Relaxed structures: ZrTiSi2

In ZrTiSi2, every Zr atom was replaced by Hf or Ta. Each began in the structure of ZrTiSi2, and the atoms and the lattice relaxed within its symmetry.

TaTiSi2 (Pmmm), held on the lattice of ZrTiSi2, relaxed in PBEsol:
{"group": "Pmmm", "cell": {"a": 3.76, "b": 3.862, "c": 4.356}, "sites": [["Si", "1f", 0.5, 0.5, 0], ["Si", "1g", 0, 0.5, 0.5], ["Ta", "1a", 0, 0, 0], ["Ti", "1d", 0.5, 0, 0.5]]}
